Relaxed structures: WO3

Biaxial strain was applied to WO3 in the (001) plane. Positive strain is tensile. The atoms and the rest of the lattice relaxed, so that the only stress is the imposed one.

WO3 (Pm-3m), -2% biaxial strain in the (001) plane, relaxed in PBE (Quantum ESPRESSO):
{"group": "P4/mmm", "cell": {"a": 3.757, "c": 3.845}, "sites": [["O", "1b", 0, 0, 0.5], ["O", "2f", 0, 0.5, 0], ["W", "1a", 0, 0, 0]]}

WO3 (Pm-3m), -2% biaxial strain in the (001) plane, relaxed in AM05 (VASP):
{"group": "P4/mmm", "cell": {"a": 3.732, "c": 3.821}, "sites": [["O", "1b", 0, 0, 0.5], ["O", "2f", 0, 0.5, 0], ["W", "1a", 0, 0, 0]]}

WO3 (Pm-3m), -1% biaxial strain in the (001) plane, relaxed in PBE (Quantum ESPRESSO):
{"group": "P4/mmm", "cell": {"a": 3.796, "c": 3.84}, "sites": [["O", "1b", 0, 0, 0.5], ["O", "2f", 0, 0.5, 0], ["W", "1a", 0, 0, 0]]}

WO3 (Pm-3m), -1% biaxial strain in the (001) plane, relaxed in AM05 (VASP):
{"group": "P4/mmm", "cell": {"a": 3.77, "c": 3.814}, "sites": [["O", "1b", 0, 0, 0.5], ["O", "2f", 0, 0.5, 0], ["W", "1a", 0, 0, 0]]}

WO3 (Pm-3m), +1% biaxial strain in the (001) plane, relaxed in PBE (Quantum ESPRESSO):
{"group": "P4/mmm", "cell": {"a": 3.872, "c": 3.829}, "sites": [["O", "1b", 0, 0, 0.5], ["O", "2f", 0, 0.5, 0], ["W", "1a", 0, 0, 0]]}

WO3 (Pm-3m), +1% biaxial strain in the (001) plane, relaxed in AM05 (VASP):
{"group": "P4/mmm", "cell": {"a": 3.847, "c": 3.803}, "sites": [["O", "1b", 0, 0, 0.5], ["O", "2f", 0, 0.5, 0], ["W", "1a", 0, 0, 0]]}

WO3 (Pm-3m), +2% biaxial strain in the (001) plane, relaxed in PBE (Quantum ESPRESSO):
{"group": "P4/mmm", "cell": {"a": 3.911, "c": 3.824}, "sites": [["O", "1b", 0, 0, 0.5], ["O", "2f", 0, 0.5, 0], ["W", "1a", 0, 0, 0]]}

WO3 (Pm-3m), +2% biaxial strain in the (001) plane, relaxed in AM05 (VASP):
{"group": "P4/mmm", "cell": {"a": 3.885, "c": 3.798}, "sites": [["O", "1b", 0, 0, 0.5], ["O", "2f", 0, 0.5, 0], ["W", "1a", 0, 0, 0]]}

WO3 (Pm-3m), +2% biaxial strain in the (001) plane, other dimensions held, relaxed in PBE (Quantum ESPRESSO):
{"group": "P4/mmm", "cell": {"a": 3.911, "c": 3.834}, "sites": [["O", "1b", 0, 0, 0.5], ["O", "2f", 0, 0.5, 0], ["W", "1a", 0, 0, 0]]}

WO3 (Pm-3m), +2% biaxial strain in the (001) plane, other dimensions held, relaxed in AM05 (VASP):
{"group": "P4/mmm", "cell": {"a": 3.885, "c": 3.809}, "sites": [["O", "1b", 0, 0, 0.5], ["O", "2f", 0, 0.5, 0], ["W", "1a", 0, 0, 0]]}
